Relaxed structures: Cd8Se3Te5

The amount of In in Cd8Se3Te5 was varied, by putting it in place of one Cd atom (site 6 of 8) in cells of 32 and 16 atoms. In each cell the atoms and the lattice relaxed.

Cd8Se3Te5 (Pm), relaxed in r2SCAN (VASP):
{"group": "Pm", "cell": {"a": 7.838, "b": 4.53, "c": 15.01, "beta": 100.09}, "sites": [["Cd", "1a", 0.2535, 0, 0.7597], ["Cd", "1a", 0.4985, 0, 0.4924], ["Cd", "1a", 0.7371, 0, 0.2507], ["Cd", "1a", 0.9981, 0, 0.9921], ["Cd", "1b", 0, 0.5, 0.5032], ["Cd", "1b", 0.2629, 0.5, 0.2531], ["Cd", "1b", 0.4967, 0.5, 0.9892], ["Cd", "1b", 0.7527, 0.5, 0.759], ["Se", "1a", 0.4357, 0, 0.3116], ["Se", "1a", 0.9372, 0, 0.8114], ["Se", "1b", 0.4367, 0.5, 0.8101], ["Te", "1a", 0.1932, 0, 0.5681], ["Te", "1a", 0.6849, 0, 0.059], ["Te", "1b", 0.1895, 0.5, 0.0611], ["Te", "1b", 0.6849, 0.5, 0.5663], ["Te", "1b", 0.9384, 0.5, 0.3129]]}

Cd8Se3Te5 (Pm), relaxed in LDA (VASP):
{"group": "Pm", "cell": {"a": 7.682, "b": 4.441, "c": 14.71, "beta": 100.12}, "sites": [["Cd", "1a", 0.2527, 0, 0.7598], ["Cd", "1a", 0.4988, 0, 0.4923], ["Cd", "1a", 0.7374, 0, 0.2509], ["Cd", "1a", 0.9985, 0, 0.9921], ["Cd", "1b", 0.0003, 0.5, 0.5033], ["Cd", "1b", 0.2627, 0.5, 0.253], ["Cd", "1b", 0.4975, 0.5, 0.9894], ["Cd", "1b", 0.7519, 0.5, 0.759], ["Se", "1a", 0.4354, 0, 0.3114], ["Se", "1a", 0.9363, 0, 0.8112], ["Se", "1b", 0.436, 0.5, 0.8099], ["Te", "1a", 0.1937, 0, 0.5681], ["Te", "1a", 0.6856, 0, 0.0593], ["Te", "1b", 0.19, 0.5, 0.0611], ["Te", "1b", 0.6849, 0.5, 0.5664], ["Te", "1b", 0.9385, 0.5, 0.313]]}

In substituting for Cd (site 6 of 8) in Cd8Se3Te5 (Pm), 6.25% In, spin-polarized, relaxed in r2SCAN (VASP):
32
Lattice="-7.8861 4.555 0.0045 -7.8861 -4.555 0.0045 5.2488 0 14.7473" pbc="T T T"
Te -6.555 -2.279 0.888
Te -10.528 0 0.903
Te -2.64 0 0.855
Te -6.555 2.279 0.888
Cd -6.476 -2.277 3.733
Cd -10.618 0 3.741
Cd -2.736 0 3.696
Cd -6.476 2.277 3.733
Te -9.191 -2.286 4.61
Se -13.163 0 4.592
Se -5.271 0 4.579
Te -9.191 2.286 4.61
Cd -13.133 0 7.263
Cd -5.256 0 7.254
Cd -1.33 -2.279 7.422
Cd -1.33 2.279 7.422
Te -3.981 -2.276 8.334
Te -3.981 2.276 8.334
Te -7.862 0 8.362
Te 0.029 0 8.394
Cd -3.944 -2.287 11.185
Cd -7.907 0 11.197
Cd -3.944 2.287 11.185
In -0.001 0 11.318
Se -6.546 -2.219 11.956
Se -10.524 0 11.958
Se -2.701 0 11.976
Se -6.546 2.219 11.956
Cd -6.573 -2.266 14.616
Cd -10.519 0 14.632
Cd -6.573 2.266 14.616
Cd -2.646 0 14.657

In substituting for Cd (site 6 of 8) in Cd8Se3Te5 (Pm), 6.25% In, spin-polarized, relaxed in LDA (VASP):
32
Lattice="-7.7278 4.4636 0.0049 -7.7278 -4.4636 0.0049 5.1425 0 14.4667" pbc="T T T"
Te -6.426 -2.234 0.881
Te -10.318 0 0.876
Te -2.584 0 0.852
Te -6.426 2.234 0.881
Cd -2.68 0 3.636
Cd -6.346 -2.231 3.669
Cd -10.404 0 3.657
Cd -6.346 2.231 3.669
Te -9.007 -2.236 4.522
Se -12.896 0 4.501
Se -5.166 0 4.495
Te -9.007 2.236 4.522
Cd -12.86 0 7.12
Cd -5.15 0 7.114
Cd -1.309 -2.242 7.277
Cd -1.309 2.242 7.277
Te -3.904 -2.229 8.183
Te -7.7 0 8.21
Te 0.027 0 8.204
Te -3.904 2.229 8.183
Cd -3.863 -2.246 10.976
Cd -7.75 0 10.99
Cd -3.863 2.246 10.976
In -0.008 0 11.065
Se -6.42 -2.189 11.73
Se -10.311 0 11.737
Se -2.641 0 11.748
Se -6.42 2.189 11.73
Cd -6.446 -2.229 14.344
Cd -6.446 2.229 14.344
Cd -10.309 0 14.361
Cd -2.589 0 14.382

In substituting for Cd (site 6 of 8) in Cd8Se3Te5 (Pm), 12.5% In, relaxed in r2SCAN (VASP):
16
Lattice="0 -4.644 0 -7.8491 0 0.0282 2.6695 0 -14.6868" pbc="T T T"
Te -3.864 -2.322 -13.796
Te 0.037 0 -13.818
Cd -0.064 0 -10.972
Cd -3.783 -2.322 -10.943
Te 1.337 -2.322 -10.119
Se -2.613 0 -10.122
Cd -2.593 0 -7.446
Cd 1.309 -2.322 -7.298
Te -1.35 -2.322 -6.398
Te -5.217 0 -6.334
Cd -1.264 -2.322 -3.543
In -5.158 0 -3.4
Se -3.879 -2.322 -2.779
Se -0.015 0 -2.79
Cd -3.899 -2.322 -0.105
Cd 0.017 0 -0.105

In substituting for Cd (site 6 of 8) in Cd8Se3Te5 (Pm), 12.5% In, relaxed in LDA (VASP):
16
Lattice="0 -4.5418 0 -7.7101 0 0.0192 2.6063 0 -14.397" pbc="T T T"
Te -3.812 -2.271 -13.519
Te 0.02 0 -13.546
Cd -0.076 0 -10.755
Cd -3.726 -2.271 -10.719
Te 1.305 -2.271 -9.926
Se -2.576 0 -9.928
Cd -2.543 0 -7.308
Cd 1.276 -2.271 -7.164
Te -1.329 -2.271 -6.27
Te -5.123 0 -6.232
Cd -1.241 -2.271 -3.477
In -5.09 0 -3.36
Se -3.81 -2.271 -2.729
Se -0.021 0 -2.728
Cd -3.838 -2.271 -0.101
Cd 0.017 0 -0.089
